Relaxed structures: ZnN4H8Br2

Biaxial strain was applied to ZnN4H8Br2 in the (001) plane. Positive strain is tensile. Indices refer to the conventional cell of the ordered crystal (C2/m). The atoms and the rest of the lattice relaxed, so that the only stress is the imposed one.

ZnN4H8Br2 (C2/m), -1% biaxial strain in the (001) plane, relaxed in r2SCAN (VASP):
{"group": "C2/m", "cell": {"a": 9.216, "b": 8.175, "c": 4.193, "beta": 105.12}, "sites": [["Br", "4i", 0.206, 0.5, 0.968], ["H", "8j", 0.0485, 0.2978, 0.2895], ["H", "8j", 0.1537, 0.159, 0.5284], ["N", "8j", 0.0475, 0.1833, 0.3875], ["Zn", "2a", 0, 0, 0]]}

ZnN4H8Br2 (C2/m), -1% biaxial strain in the (001) plane, relaxed in PBEsol (VASP):
{"group": "C2/m", "cell": {"a": 9.094, "b": 8.096, "c": 4.145, "beta": 104.67}, "sites": [["Br", "4i", 0.2036, 0.5, 0.9811], ["H", "8j", 0.0526, 0.3003, 0.2877], ["H", "8j", 0.1568, 0.1558, 0.5331], ["N", "8j", 0.0489, 0.1838, 0.389], ["Zn", "2a", 0, 0, 0]]}

ZnN4H8Br2 (C2/m), +1% biaxial strain in the (001) plane, relaxed in r2SCAN (VASP):
{"group": "C2/m", "cell": {"a": 9.402, "b": 8.34, "c": 4.169, "beta": 106.0}, "sites": [["Br", "4i", 0.2082, 0.5, 0.9613], ["H", "8j", 0.0474, 0.2935, 0.2899], ["H", "8j", 0.1516, 0.158, 0.5342], ["N", "8j", 0.0468, 0.1812, 0.3885], ["Zn", "2a", 0, 0, 0]]}

ZnN4H8Br2 (C2/m), +1% biaxial strain in the (001) plane, relaxed in PBEsol (VASP):
{"group": "C2/m", "cell": {"a": 9.277, "b": 8.259, "c": 4.12, "beta": 105.33}, "sites": [["Br", "4i", 0.2059, 0.5, 0.9778], ["H", "8j", 0.0517, 0.2958, 0.2882], ["H", "8j", 0.1545, 0.1547, 0.5382], ["N", "8j", 0.0483, 0.1817, 0.3898], ["Zn", "2a", 0, 0, 0]]}

ZnN4H8Br2 (C2/m), +2% biaxial strain in the (001) plane, relaxed in r2SCAN (VASP):
{"group": "C2/m", "cell": {"a": 9.494, "b": 8.423, "c": 4.161, "beta": 106.55}, "sites": [["Br", "4i", 0.2095, 0.5, 0.9564], ["H", "8j", 0.0469, 0.2912, 0.2906], ["H", "8j", 0.1506, 0.1573, 0.5378], ["N", "8j", 0.0465, 0.18, 0.3893], ["Zn", "2a", 0, 0, 0]]}

ZnN4H8Br2 (C2/m), +2% biaxial strain in the (001) plane, relaxed in PBEsol (VASP):
{"group": "C2/m", "cell": {"a": 9.367, "b": 8.341, "c": 4.111, "beta": 105.77}, "sites": [["Br", "4i", 0.2071, 0.5, 0.9746], ["H", "8j", 0.0513, 0.2936, 0.2888], ["H", "8j", 0.1534, 0.1539, 0.5412], ["N", "8j", 0.048, 0.1805, 0.3904], ["Zn", "2a", 0, 0, 0]]}

ZnN4H8Br2 (C2/m), +2% biaxial strain in the (001) plane, other dimensions held, relaxed in r2SCAN (VASP):
{"group": "C2/m", "cell": {"a": 9.496, "b": 8.423, "c": 4.185, "beta": 105.83}, "sites": [["Br", "4i", 0.2109, 0.5, 0.9631], ["H", "8j", 0.0469, 0.2909, 0.2904], ["H", "8j", 0.15, 0.1566, 0.5324], ["N", "8j", 0.0462, 0.1797, 0.3883], ["Zn", "2a", 0, 0, 0]]}

ZnN4H8Br2 (C2/m), +2% biaxial strain in the (001) plane, other dimensions held, relaxed in PBEsol (VASP):
{"group": "C2/m", "cell": {"a": 9.37, "b": 8.341, "c": 4.139, "beta": 105.3}, "sites": [["Br", "4i", 0.2083, 0.5, 0.9797], ["H", "8j", 0.0513, 0.2932, 0.2894], ["H", "8j", 0.1529, 0.1531, 0.5371], ["N", "8j", 0.0477, 0.18, 0.3899], ["Zn", "2a", 0, 0, 0]]}
